Relaxed structures: Nb4Co3Ni3Cu2

Biaxial strain was applied to Nb4Co3Ni3Cu2 in the (001) plane. Positive strain is tensile. Indices refer to the conventional cell of the ordered crystal (Pm). On the hexagonal axes of the simpler crystal in which Ni and Co aren't told apart, (001) is of the type {10-10}. The atoms and the rest of the lattice relaxed, so that the only stress is the imposed one.

Nb4Co3Ni3Cu2 (Pm), -1.6% biaxial strain in the (001) plane, relaxed in r2SCAN:
{"group": "Pm", "cell": {"a": 4.703, "b": 7.552, "c": 4.834, "beta": 118.96}, "sites": [["Co", "1a", 0.1559, 0, 0.3343], ["Co", "1a", 0.6558, 0, 0.8218], ["Co", "1b", 0.8262, 0.5, 0.6576], ["Cu", "2c", 0.0009, 0.2505, 0.0003], ["Nb", "2c", 0.34, 0.3073, 0.67], ["Nb", "2c", 0.6698, 0.1881, 0.3387], ["Ni", "1a", 0.1661, 0, 0.8301], ["Ni", "1b", 0.3394, 0.5, 0.1651], ["Ni", "1b", 0.8351, 0.5, 0.1732]]}

Nb4Co3Ni3Cu2 (Pm), -1.6% biaxial strain in the (001) plane, relaxed in PBEsol:
{"group": "Pm", "cell": {"a": 4.687, "b": 7.505, "c": 4.814, "beta": 119.01}, "sites": [["Co", "1a", 0.1581, 0, 0.3365], ["Co", "1a", 0.6557, 0, 0.8228], ["Co", "1b", 0.8261, 0.5, 0.6565], ["Cu", "2c", 0.0006, 0.2504, 0.0001], ["Nb", "2c", 0.3391, 0.3071, 0.6691], ["Nb", "2c", 0.6696, 0.1886, 0.3386], ["Ni", "1a", 0.1672, 0, 0.831], ["Ni", "1b", 0.3397, 0.5, 0.1649], ["Ni", "1b", 0.8346, 0.5, 0.1725]]}

Nb4Co3Ni3Cu2 (Pm), -1.6% biaxial strain in the (001) plane, relaxed in HSE06 (doubtful: this method may have relaxed the cell to another structure than the given one):
{"group": "Pm", "cell": {"a": 4.674, "b": 7.59, "c": 4.83, "beta": 118.66}, "sites": [["Co", "1a", 0.1379, 0, 0.3267], ["Co", "1a", 0.6494, 0, 0.7939], ["Co", "1b", 0.8103, 0.5, 0.6594], ["Cu", "2c", 0.0014, 0.2501, 0.0009], ["Nb", "2c", 0.3489, 0.3092, 0.6767], ["Nb", "2c", 0.6754, 0.1856, 0.3437], ["Ni", "1a", 0.1729, 0, 0.8313], ["Ni", "1b", 0.3371, 0.5, 0.1605], ["Ni", "1b", 0.8411, 0.5, 0.1856]]}

Nb4Co3Ni3Cu2 (Pm), -0.8% biaxial strain in the (001) plane, relaxed in r2SCAN:
{"group": "Pm", "cell": {"a": 4.741, "b": 7.613, "c": 4.818, "beta": 119.32}, "sites": [["Co", "1a", 0.1551, 0, 0.3356], ["Co", "1a", 0.6573, 0, 0.8232], ["Co", "1b", 0.8249, 0.5, 0.6563], ["Cu", "2c", 0.0011, 0.2505, 0.0004], ["Nb", "2c", 0.3394, 0.307, 0.6688], ["Nb", "2c", 0.6705, 0.1882, 0.3398], ["Ni", "1a", 0.1692, 0, 0.8343], ["Ni", "1b", 0.3381, 0.5, 0.1618], ["Ni", "1b", 0.8336, 0.5, 0.1707]]}

Nb4Co3Ni3Cu2 (Pm), -0.8% biaxial strain in the (001) plane, relaxed in PBEsol:
{"group": "Pm", "cell": {"a": 4.725, "b": 7.566, "c": 4.798, "beta": 119.37}, "sites": [["Co", "1a", 0.1583, 0, 0.3379], ["Co", "1a", 0.6572, 0, 0.8261], ["Co", "1b", 0.8251, 0.5, 0.6553], ["Cu", "2c", 0.0008, 0.2504, 0.0003], ["Nb", "2c", 0.3387, 0.3068, 0.668], ["Nb", "2c", 0.6702, 0.1888, 0.3394], ["Ni", "1a", 0.1687, 0, 0.8338], ["Ni", "1b", 0.3384, 0.5, 0.1618], ["Ni", "1b", 0.8329, 0.5, 0.1699]]}

Nb4Co3Ni3Cu2 (Pm), -0.8% biaxial strain in the (001) plane, relaxed in HSE06 (doubtful: this method may have relaxed the cell to another structure than the given one):
{"group": "Pm", "cell": {"a": 4.712, "b": 7.652, "c": 4.807, "beta": 119.05}, "sites": [["Co", "1a", 0.1172, 0, 0.3276], ["Co", "1a", 0.6479, 0, 0.7815], ["Co", "1b", 0.7892, 0.5, 0.6594], ["Cu", "2c", 0.0029, 0.25, 0.002], ["Nb", "2c", 0.3503, 0.3098, 0.6715], ["Nb", "2c", 0.6831, 0.1859, 0.3481], ["Ni", "1a", 0.1872, 0, 0.8489], ["Ni", "1b", 0.3342, 0.5, 0.1414], ["Ni", "1b", 0.8517, 0.5, 0.198]]}

Nb4Co3Ni3Cu2 (Pm), +0.8% biaxial strain in the (001) plane, relaxed in r2SCAN:
{"group": "Pm", "cell": {"a": 4.79, "b": 7.736, "c": 4.803, "beta": 119.71}, "sites": [["Co", "1a", 0.8157, 0, 0.1539], ["Co", "1a", 0.8331, 0, 0.6599], ["Co", "1b", 0.1681, 0.5, 0.8219], ["Cu", "2c", 0.0007, 0.2506, 0.0015], ["Nb", "2c", 0.3307, 0.1885, 0.6718], ["Nb", "2c", 0.6718, 0.3064, 0.3389], ["Ni", "1a", 0.3325, 0, 0.1733], ["Ni", "1b", 0.1799, 0.5, 0.3354], ["Ni", "1b", 0.6644, 0.5, 0.8312]]}

Nb4Co3Ni3Cu2 (Pm), +0.8% biaxial strain in the (001) plane, relaxed in PBEsol:
{"group": "Pm", "cell": {"a": 4.77, "b": 7.688, "c": 4.78, "beta": 119.63}, "sites": [["Co", "1a", 0.8166, 0, 0.157], ["Co", "1a", 0.8301, 0, 0.6596], ["Co", "1b", 0.1694, 0.5, 0.8223], ["Cu", "2c", 0.0006, 0.2505, 0.0012], ["Nb", "2c", 0.3308, 0.1892, 0.6716], ["Nb", "2c", 0.6718, 0.3059, 0.3381], ["Ni", "1a", 0.3324, 0, 0.173], ["Ni", "1b", 0.1804, 0.5, 0.3358], ["Ni", "1b", 0.6647, 0.5, 0.8304]]}

Nb4Co3Ni3Cu2 (Pm), +0.8% biaxial strain in the (001) plane, relaxed in HSE06 (doubtful: this method may have relaxed the cell to another structure than the given one):
{"group": "Pm", "cell": {"a": 4.773, "b": 7.775, "c": 4.788, "beta": 119.74}, "sites": [["Co", "1a", 0.6591, 0, 0.7776], ["Co", "1b", 0.3299, 0.5, 0.1085], ["Co", "1b", 0.7813, 0.5, 0.6493], ["Cu", "2c", 0.0025, 0.2501, 0.0043], ["Nb", "2c", 0.3486, 0.3144, 0.6876], ["Nb", "2c", 0.6674, 0.1899, 0.3526], ["Ni", "1a", 0.1305, 0, 0.3285], ["Ni", "1a", 0.1999, 0, 0.8505], ["Ni", "1b", 0.8623, 0.5, 0.1966]]}

Nb4Co3Ni3Cu2 (Pm), +1.6% biaxial strain in the (001) plane, relaxed in r2SCAN:
{"group": "Pm", "cell": {"a": 4.778, "b": 7.797, "c": 4.792, "beta": 119.03}, "sites": [["Co", "1a", 0.8131, 0, 0.1525], ["Co", "1a", 0.8334, 0, 0.6609], ["Co", "1b", 0.1675, 0.5, 0.82], ["Cu", "2c", 0.0007, 0.2506, 0.0018], ["Nb", "2c", 0.3309, 0.1887, 0.6726], ["Nb", "2c", 0.6724, 0.306, 0.3389], ["Ni", "1a", 0.3312, 0, 0.1756], ["Ni", "1b", 0.1819, 0.5, 0.3342], ["Ni", "1b", 0.665, 0.5, 0.8304]]}

Nb4Co3Ni3Cu2 (Pm), +1.6% biaxial strain in the (001) plane, relaxed in PBEsol:
{"group": "Pm", "cell": {"a": 4.759, "b": 7.749, "c": 4.769, "beta": 118.94}, "sites": [["Co", "1a", 0.814, 0, 0.1555], ["Co", "1a", 0.8301, 0, 0.6604], ["Co", "1b", 0.169, 0.5, 0.8207], ["Cu", "2c", 0.0006, 0.2505, 0.0014], ["Nb", "2c", 0.3311, 0.1895, 0.6723], ["Nb", "2c", 0.6724, 0.3054, 0.3383], ["Ni", "1a", 0.3311, 0, 0.1752], ["Ni", "1b", 0.1822, 0.5, 0.3347], ["Ni", "1b", 0.6653, 0.5, 0.8295]]}

Nb4Co3Ni3Cu2 (Pm), +1.6% biaxial strain in the (001) plane, relaxed in HSE06 (doubtful: this method may have relaxed the cell to another structure than the given one):
{"group": "Pm", "cell": {"a": 4.758, "b": 7.837, "c": 4.786, "beta": 119.24}, "sites": [["Co", "1a", 0.7734, 0, 0.1046], ["Co", "1a", 0.8684, 0, 0.6499], ["Co", "1b", 0.1131, 0.5, 0.7722], ["Cu", "2c", 0.0022, 0.25, 0.0048], ["Nb", "2c", 0.3413, 0.1855, 0.6892], ["Nb", "2c", 0.6883, 0.3099, 0.3543], ["Ni", "1a", 0.3322, 0, 0.2009], ["Ni", "1b", 0.2005, 0.5, 0.3255], ["Ni", "1b", 0.6487, 0.5, 0.8504]]}

Nb4Co3Ni3Cu2 (Pm), +1.6% biaxial strain in the (001) plane, other dimensions held, relaxed in r2SCAN:
{"group": "Pm", "cell": {"a": 4.822, "b": 7.797, "c": 4.835, "beta": 119.63}, "sites": [["Co", "1a", 0.812, 0, 0.1497], ["Co", "1a", 0.8349, 0, 0.6589], ["Co", "1b", 0.1666, 0.5, 0.8198], ["Cu", "2c", 0.0007, 0.2506, 0.0018], ["Nb", "2c", 0.331, 0.1888, 0.6732], ["Nb", "2c", 0.6726, 0.3057, 0.3403], ["Ni", "1a", 0.3317, 0, 0.1744], ["Ni", "1b", 0.1818, 0.5, 0.3349], ["Ni", "1b", 0.6644, 0.5, 0.8318]]}

Nb4Co3Ni3Cu2 (Pm), +1.6% biaxial strain in the (001) plane, other dimensions held, relaxed in PBEsol:
{"group": "Pm", "cell": {"a": 4.802, "b": 7.749, "c": 4.812, "beta": 119.55}, "sites": [["Co", "1a", 0.8139, 0, 0.1541], ["Co", "1a", 0.831, 0, 0.6589], ["Co", "1b", 0.1685, 0.5, 0.8207], ["Cu", "2c", 0.0006, 0.2505, 0.0013], ["Nb", "2c", 0.3311, 0.1896, 0.6726], ["Nb", "2c", 0.6724, 0.3051, 0.3393], ["Ni", "1a", 0.3317, 0, 0.1737], ["Ni", "1b", 0.1819, 0.5, 0.3354], ["Ni", "1b", 0.6647, 0.5, 0.8306]]}

Nb4Co3Ni3Cu2 (Pm), +1.6% biaxial strain in the (001) plane, other dimensions held, relaxed in HSE06 (doubtful: this method may have relaxed the cell to another structure than the given one):
{"group": "Pm", "cell": {"a": 4.808, "b": 7.837, "c": 4.826, "beta": 119.78}, "sites": [["Co", "1a", 0.6596, 0, 0.7736], ["Co", "1b", 0.3294, 0.5, 0.1049], ["Co", "1b", 0.7794, 0.5, 0.648], ["Cu", "2c", 0.0026, 0.2501, 0.0044], ["Nb", "2c", 0.3494, 0.3149, 0.6902], ["Nb", "2c", 0.6672, 0.1898, 0.3549], ["Ni", "1a", 0.1292, 0, 0.3275], ["Ni", "1a", 0.2014, 0, 0.8504], ["Ni", "1b", 0.8627, 0.5, 0.1965]]}
